Relaxed structures: InBiSe

In InBiSe, every Se atom was replaced by S or Te. Each began in the structure of InBiSe, and the atoms and the lattice relaxed within its symmetry.

InBiSe (P3m1), unstable to distortion according to a learned potential, relaxed in PBEsol (VASP):
{"group": "P3m1", "cell": {"a": 4.088, "c": 22.589}, "sites": [["Bi", "1a", 0, 0, 0.131], ["Bi", "1c", "2/3", "1/3", 0.4542], ["Bi", "1c", "2/3", "1/3", 0.7072], ["Bi", "1c", "2/3", "1/3", 0.9606], ["In", "1a", 0, 0, 0.8689], ["In", "1b", "1/3", "2/3", 0.0439], ["In", "1b", "1/3", "2/3", 0.2912], ["In", "1b", "1/3", "2/3", 0.5442], ["Se", "1a", 0, 0, 0.3616], ["Se", "1a", 0, 0, 0.6271], ["Se", "1b", "1/3", "2/3", 0.7901], ["Se", "1c", "2/3", "1/3", 0.2199]]}

InBiTe (P3m1), held on the lattice of InBiSe, relaxed in PBEsol (VASP):
{"group": "P3m1", "cell": {"a": 4.089, "c": 22.585}, "sites": [["Bi", "1a", 0, 0, 0.122], ["Bi", "1c", "2/3", "1/3", 0.4587], ["Bi", "1c", "2/3", "1/3", 0.7091], ["Bi", "1c", "2/3", "1/3", 0.9615], ["In", "1a", 0, 0, 0.8789], ["In", "1b", "1/3", "2/3", 0.0408], ["In", "1b", "1/3", "2/3", 0.2901], ["In", "1b", "1/3", "2/3", 0.5396], ["Te", "1a", 0, 0, 0.3674], ["Te", "1a", 0, 0, 0.6204], ["Te", "1b", "1/3", "2/3", 0.7983], ["Te", "1c", "2/3", "1/3", 0.2133]]}
